Relaxed structures: Cd2SnO4

Films of Cd2SnO4 were cut with (010), (100) or (110) faces. Each has the bulk's composition, and bare surfaces. Indices refer to the conventional cell of the ordered crystal (C2/m). The in-plane lattice was held at the bulk's, and all atoms relaxed.

Cd2SnO4 (C2/m), relaxed in HSE06 (our DFT code):
{"group": "C2/m", "cell": {"a": 11.252, "b": 3.283, "c": 5.685, "beta": 114.54}, "sites": [["Cd", "4i", 0.178, 0.5, 0.6554], ["O", "4i", 0.1075, 0.5, 0.9491], ["O", "4i", 0.1268, 0, 0.3759], ["Sn", "2a", 0, 0, 0]]}

Cd2SnO4 (C2/m), relaxed in r2SCAN+rVV10 (our DFT code):
{"group": "C2/m", "cell": {"a": 10.895, "b": 3.25, "c": 5.736, "beta": 115.81}, "sites": [["Cd", "4i", 0.1795, 0.5, 0.6663], ["O", "4i", 0.1176, 0, 0.3842], ["O", "4i", 0.1222, 0.5, 0.9814], ["Sn", "2a", 0, 0, 0]]}

Cd2SnO4 (C2/m), relaxed in LDA (SIESTA):
{"group": "C2/m", "cell": {"a": 10.701, "b": 3.271, "c": 5.706, "beta": 115.46}, "sites": [["Cd", "4i", 0.1775, 0.5, 0.6645], ["O", "4i", 0.1179, 0, 0.3885], ["O", "4i", 0.1278, 0.5, 0.9898], ["Sn", "2a", 0, 0, 0]]}

The (010) surface of Cd2SnO4 (C2/m), 8.2 Å film, relaxed in HSE06 (our DFT code):
35
Lattice="10.2841 0.044 0 -0.5804 5.658 0 0 0 19.5631" pbc="T T F"
O 6.368 1.831 6.142
O 3.336 3.871 6.142
Cd 1.54 2.725 6.561
Cd 8.164 2.977 6.561
O 1.411 0.712 6.836
Sn 4.852 2.851 6.762
O 8.293 4.99 6.836
Cd 7.138 0.328 7.978
O 9.019 1.696 8.048
O 0.685 4.006 8.048
Cd 2.566 5.375 7.978
Sn 0 0 8.107
O 4.064 1.715 8.2
O 5.639 3.987 8.2
O 1.093 0.736 9.782
O 6.495 1.616 9.782
Cd 1.343 2.846 9.782
Sn 4.852 2.851 9.782
Cd 8.36 2.856 9.782
O 3.208 4.086 9.782
O 8.611 4.966 9.782
O 4.064 1.715 11.363
O 5.639 3.987 11.363
Sn 0 0 11.456
O 9.019 1.696 11.516
O 0.685 4.006 11.516
Cd 7.138 0.328 11.585
Cd 2.566 5.375 11.585
O 1.411 0.712 12.727
O 8.293 4.99 12.727
Sn 4.852 2.851 12.801
Cd 1.54 2.725 13.002
Cd 8.164 2.977 13.002
O 6.368 1.831 13.421
O 3.336 3.871 13.421

The (010) surface of Cd2SnO4 (C2/m), 8.2 Å film, relaxed in PBEsol (our DFT code):
35
Lattice="10.0554 0 0 -0.5923 5.6768 0 0 0 19.5631" pbc="T T F"
O 6.235 1.76 6.139
O 3.228 3.917 6.139
Cd 1.493 2.674 6.617
Cd 7.97 3.003 6.617
Sn 4.732 2.838 6.744
O 1.413 0.65 6.78
O 8.05 5.027 6.78
Cd 6.936 0.322 7.957
Cd 2.527 5.355 7.957
Sn 0 0 8.101
O 8.834 1.688 8.056
O 0.629 3.989 8.056
O 3.894 1.727 8.196
O 5.569 3.95 8.196
O 1.123 0.716 9.782
O 6.34 1.549 9.782
Cd 1.295 2.829 9.782
Sn 4.732 2.838 9.782
Cd 8.168 2.848 9.782
O 3.123 4.128 9.782
O 8.34 4.961 9.782
O 3.894 1.727 11.367
O 5.569 3.95 11.367
Sn 0 0 11.462
O 8.834 1.688 11.507
O 0.629 3.989 11.507
Cd 6.936 0.322 11.606
Cd 2.527 5.355 11.606
O 1.413 0.65 12.783
Sn 4.732 2.838 12.82
O 8.05 5.027 12.783
Cd 1.493 2.674 12.946
Cd 7.97 3.003 12.946
O 6.235 1.76 13.424
O 3.228 3.917 13.424

The (010) surface of Cd2SnO4 (C2/m), 8.2 Å film, relaxed in r2SCAN (our DFT code):
35
Lattice="10.0264 0.0288 0 -0.5744 5.697 0 0 0 19.5631" pbc="T T F"
O 6.224 1.791 6.149
O 3.228 3.934 6.149
Cd 1.462 2.707 6.592
Cd 7.99 3.019 6.592
Sn 4.726 2.863 6.747
O 1.401 0.676 6.795
O 8.051 5.05 6.795
Cd 6.917 0.331 7.966
Cd 2.535 5.394 7.966
Sn 0 0 8.105
O 8.822 1.713 8.064
O 0.63 4.013 8.064
O 3.893 1.757 8.199
O 5.559 3.969 8.199
O 1.128 0.707 9.782
O 6.319 1.576 9.782
Cd 1.312 2.829 9.782
Sn 4.726 2.863 9.782
Cd 8.14 2.896 9.782
O 3.133 4.15 9.782
O 8.324 5.019 9.782
O 3.893 1.757 11.364
O 5.559 3.969 11.364
Sn 0 0 11.458
O 8.822 1.713 11.5
O 0.63 4.013 11.5
Cd 6.917 0.331 11.597
Cd 2.535 5.394 11.597
O 1.401 0.676 12.768
Sn 4.726 2.863 12.817
O 8.051 5.05 12.768
Cd 1.462 2.707 12.972
Cd 7.99 3.019 12.972
O 6.224 1.791 13.414
O 3.228 3.934 13.414

The (010) surface of Cd2SnO4 (C2/m), 8.2 Å film, relaxed in r2SCAN+rVV10 (our DFT code):
35
Lattice="9.8589 0.0043 0 -0.5785 5.7083 0 0 0 19.5631" pbc="T T F"
O 6.12 1.758 6.163
O 3.16 3.954 6.163
Cd 1.412 2.695 6.617
Cd 7.868 3.017 6.617
Sn 4.64 2.856 6.749
O 1.39 0.66 6.784
O 7.891 5.052 6.784
Cd 6.779 0.314 7.97
Cd 2.501 5.399 7.97
Sn 0 0 8.11
O 8.685 1.701 8.078
O 0.595 4.012 8.078
O 3.778 1.777 8.205
O 5.503 3.936 8.205
O 1.139 0.695 9.782
O 6.195 1.535 9.782
Cd 1.289 2.818 9.782
Sn 4.64 2.856 9.782
Cd 7.992 2.895 9.782
O 3.085 4.177 9.782
O 8.141 5.018 9.782
O 3.778 1.777 11.358
O 5.503 3.936 11.358
Sn 0 0 11.453
O 8.685 1.701 11.485
O 0.595 4.012 11.485
Cd 6.779 0.314 11.593
Cd 2.501 5.399 11.593
O 1.39 0.66 12.779
Sn 4.64 2.856 12.814
O 7.891 5.052 12.779
Cd 1.412 2.695 12.946
Cd 7.868 3.017 12.946
O 6.12 1.758 13.401
O 3.16 3.954 13.401

The (010) surface of Cd2SnO4 (C2/m), 8.2 Å film, relaxed in LDA (SIESTA):
35
Lattice="9.7251 -0.0669 0 -0.6099 5.6724 0 0 0 19.5631" pbc="T T F"
O 6.028 1.655 6.154
O 3.087 3.951 6.154
O 1.4 0.596 6.735
Cd 1.396 2.627 6.668
Sn 4.558 2.803 6.725
Cd 7.719 2.978 6.668
O 7.715 5.01 6.735
Cd 6.656 0.27 7.96
Cd 2.459 5.335 7.96
Sn 0 0 8.102
O 8.553 1.652 8.083
O 0.562 3.954 8.083
O 3.609 1.78 8.199
O 5.507 3.826 8.199
O 1.166 0.675 9.782
O 6.082 1.424 9.782
Cd 1.252 2.791 9.782
Sn 4.558 2.803 9.782
Cd 7.864 2.814 9.782
O 3.034 4.181 9.782
O 7.95 4.93 9.782
O 3.609 1.78 11.364
O 5.507 3.826 11.364
Sn 0 0 11.461
O 8.553 1.652 11.48
O 0.562 3.954 11.48
Cd 6.656 0.27 11.603
Cd 2.459 5.335 11.603
O 1.4 0.596 12.828
Sn 4.558 2.803 12.839
O 7.715 5.01 12.828
Cd 1.396 2.627 12.895
Cd 7.719 2.978 12.895
O 6.028 1.655 13.409
O 3.087 3.951 13.409

The (100) surface of Cd2SnO4 (C2/m), 10.0 Å film, relaxed in HSE06 (our DFT code):
14
Lattice="3.2847 0 0 0 5.6877 0 0 0 21.5771" pbc="T T F"
O 1.642 3.799 6.938
Cd 0 5.064 6.94
O 0 1.434 7.176
Sn 1.642 2.233 8.173
O 0 3.06 9.34
O 1.642 0.668 9.49
Cd 0 5.042 10.2
Cd 1.642 1.93 11.377
O 0 0.616 12.087
O 1.642 3.911 12.237
Sn 0 4.739 13.404
O 1.642 5.537 14.401
Cd 1.642 1.907 14.637
O 0 3.173 14.639

The (100) surface of Cd2SnO4 (C2/m), 10.0 Å film, relaxed in PBEsol (our DFT code):
14
Lattice="3.2816 0 0 0 5.7076 0 0 0 21.5771" pbc="T T F"
O 1.641 3.868 7.048
O 0 1.504 7.154
Cd 0 5.139 7.168
Sn 1.641 2.241 8.203
O 1.641 0.587 9.451
O 0 2.996 9.468
Cd 0 5.026 10.266
Cd 1.641 1.97 11.311
O 0 0.701 12.126
O 1.641 4 12.109
Sn 0 4.755 13.374
Cd 1.641 1.857 14.409
O 1.641 5.492 14.423
O 0 3.128 14.529

The (100) surface of Cd2SnO4 (C2/m), 10.0 Å film, relaxed in r2SCAN (our DFT code):
14
Lattice="3.2687 0 0 0 5.7259 0 0 0 21.5771" pbc="T T F"
O 1.634 3.864 7.079
Cd 0 5.15 7.139
O 0 1.501 7.156
Sn 1.634 2.229 8.203
O 1.634 0.57 9.429
O 0 2.978 9.475
Cd 0 5.031 10.275
Cd 1.634 1.987 11.302
O 0 0.723 12.148
O 1.634 4.041 12.102
Sn 0 4.79 13.375
Cd 1.634 1.868 14.438
O 1.634 5.518 14.421
O 0 3.155 14.498

The (100) surface of Cd2SnO4 (C2/m), 10.0 Å film, relaxed in r2SCAN+rVV10 (our DFT code):
14
Lattice="3.2495 0 0 0 5.7375 0 0 0 21.5771" pbc="T T F"
O 1.625 3.894 7.136
O 0 1.528 7.159
Cd 0 5.189 7.213
Sn 1.625 2.239 8.217
O 1.625 0.552 9.412
O 0 2.962 9.515
Cd 0 5.034 10.291
Cd 1.625 1.999 11.286
O 1.625 4.071 12.062
O 0 0.743 12.165
Sn 0 4.793 13.36
Cd 1.625 1.843 14.364
O 0 3.138 14.441
O 1.625 5.505 14.418

The (100) surface of Cd2SnO4 (C2/m), 10.0 Å film, relaxed in LDA (SIESTA):
14
Lattice="3.2712 0 0 0 5.7051 0 0 0 21.5771" pbc="T T F"
O 1.636 3.919 7.147
O 0 1.542 7.156
Cd 0 5.178 7.368
Sn 1.636 2.248 8.22
O 1.636 0.514 9.408
O 0 2.936 9.57
Cd 0 5.007 10.322
Cd 1.636 1.986 11.255
O 1.636 4.057 12.007
O 0 0.773 12.17
Sn 0 4.745 13.357
Cd 1.636 1.815 14.209
O 0 3.074 14.43
O 1.636 5.451 14.421

The (110) surface of Cd2SnO4 (C2/m), 12.5 Å film, relaxed in HSE06 (our DFT code):
28
Lattice="5.6877 -0.0094 0 -2.3321 5.3783 0 0 0 24.7459" pbc="T T F"
O 0.682 2.024 7.005
Cd -0.234 3.951 7.247
O 3.371 4.373 7.202
O 3.247 0.323 7.978
Sn 5.234 0.732 8.018
Cd 2.487 2.576 8.223
O 4.6 2.457 9.077
O 0.493 0.363 9.839
Cd 0.25 5.18 10.108
O 1.404 3.21 10.152
Sn -0.154 2.065 10.88
O 3.932 0.911 11.372
Cd 2.84 4.209 11.487
O -0.779 3.684 12.018
O 0.771 1.54 12.728
Cd 2.839 1.006 13.259
O 1.748 4.303 13.374
Sn 0.146 3.159 13.866
Cd 5.43 0.034 14.638
O 4.276 2.004 14.594
O -0.501 4.861 14.907
O 1.08 2.758 15.669
Cd 3.193 2.639 16.523
Sn 0.446 4.483 16.728
O 2.432 4.892 16.768
O 2.309 0.841 17.544
Cd 0.226 1.273 17.499
O -0.69 3.2 17.741

The (110) surface of Cd2SnO4 (C2/m), 12.5 Å film, relaxed in PBEsol (our DFT code):
28
Lattice="5.7076 0 0 -2.332 5.2629 0 0 0 24.7459" pbc="T T F"
O 0.684 1.957 6.957
O 3.346 4.237 7.119
Cd -0.268 3.858 7.266
O 3.221 0.318 7.969
Sn 5.229 0.698 7.995
Cd 2.464 2.508 8.204
O 4.61 2.438 9.062
O 0.458 0.282 9.834
O 1.426 3.121 10.133
Cd 0.241 5.083 10.109
Sn -0.158 2.009 10.876
O 3.906 0.92 11.379
Cd 2.862 4.083 11.475
O -0.749 3.664 12.008
O 0.749 1.452 12.738
Cd 2.846 1.032 13.271
O 1.801 4.195 13.367
Sn 0.158 3.106 13.87
Cd 5.467 0.033 14.637
O 4.282 1.994 14.613
O -0.458 4.833 14.912
O 1.098 2.678 15.684
Cd 3.244 2.607 16.542
Sn 0.479 4.417 16.751
O 2.487 4.797 16.777
Cd 0.268 1.258 17.48
O 2.361 0.879 17.627
O -0.684 3.159 17.789

The (110) surface of Cd2SnO4 (C2/m), 12.5 Å film, relaxed in r2SCAN (our DFT code):
28
Lattice="5.7259 -0.019 0 -2.3569 5.2581 0 0 0 24.7459" pbc="T T F"
O 0.664 1.977 6.964
O 3.329 4.254 7.124
Cd -0.298 3.887 7.222
O 3.232 0.328 7.981
Sn 5.229 0.713 7.996
Cd 2.46 2.519 8.211
O -1.103 2.468 9.071
O 0.441 0.305 9.822
O 1.414 3.111 10.146
Cd 0.204 5.071 10.117
Sn -0.172 2.015 10.877
O 3.91 0.924 11.375
Cd 2.866 4.07 11.475
O -0.752 3.661 12.018
O 0.735 1.442 12.728
Cd 2.843 1.014 13.271
O 1.799 4.16 13.371
Sn 0.155 3.089 13.869
Cd 5.505 0.014 14.629
O 4.295 1.973 14.6
O -0.458 4.798 14.924
O 1.086 2.636 15.675
Cd 3.249 2.565 16.535
Sn 0.48 4.371 16.749
O 2.477 4.756 16.765
Cd 0.281 1.216 17.524
O 2.38 0.83 17.621
O -0.681 3.126 17.782

The (110) surface of Cd2SnO4 (C2/m), 12.5 Å film, relaxed in r2SCAN+rVV10 (our DFT code):
28
Lattice="5.7375 -0.0162 0 -2.3593 5.1737 0 0 0 24.7459" pbc="T T F"
O 0.648 1.947 6.971
O 3.305 4.182 7.106
Cd -0.331 3.845 7.222
O 3.22 0.325 8.007
Sn 5.214 0.707 8.008
Cd 2.439 2.486 8.22
O -1.113 2.455 9.086
O 0.409 0.27 9.828
Cd 0.186 5.004 10.141
O 1.413 3.047 10.151
Sn -0.183 1.979 10.885
O 3.882 0.952 11.389
Cd 2.887 3.969 11.461
O -0.731 3.637 12.022
O 0.716 1.385 12.724
Cd 2.836 1.037 13.285
O 1.841 4.054 13.357
Sn 0.168 3.043 13.861
Cd 5.537 0.002 14.605
O 4.31 1.959 14.595
O -0.423 4.753 14.918
O 1.099 2.568 15.66
Cd 3.283 2.52 16.526
Sn 0.508 4.299 16.738
O 2.502 4.681 16.739
Cd 0.317 1.177 17.524
O 2.418 0.824 17.64
O -0.662 3.075 17.775

The (110) surface of Cd2SnO4 (C2/m), 12.5 Å film, relaxed in LDA (SIESTA):
28
Lattice="5.705 0.017 0 -2.3147 5.0939 0 0 0 24.7459" pbc="T T F"
O 0.668 1.871 6.938
O 3.289 4.061 7.043
Cd -0.318 3.746 7.258
O 3.166 0.298 8.018
Sn 5.184 0.666 7.986
Cd 2.415 2.427 8.206
O 4.588 2.413 9.058
O 0.397 0.189 9.838
O 1.423 3 10.114
Cd 0.225 4.953 10.148
Sn -0.171 1.93 10.879
O 3.836 0.972 11.408
Cd 2.886 3.875 11.443
O -0.695 3.625 11.997
O 0.711 1.333 12.749
Cd 2.834 1.1 13.303
O 1.885 4.003 13.338
Sn 0.186 3.028 13.867
Cd 5.496 0.022 14.598
O 4.298 1.975 14.632
O -0.381 4.769 14.908
O 1.133 2.562 15.687
Cd 3.306 2.548 16.54
O 2.555 4.677 16.728
Sn 0.537 4.309 16.76
Cd 0.334 1.212 17.488
O 2.432 0.914 17.703
O -0.652 3.087 17.808
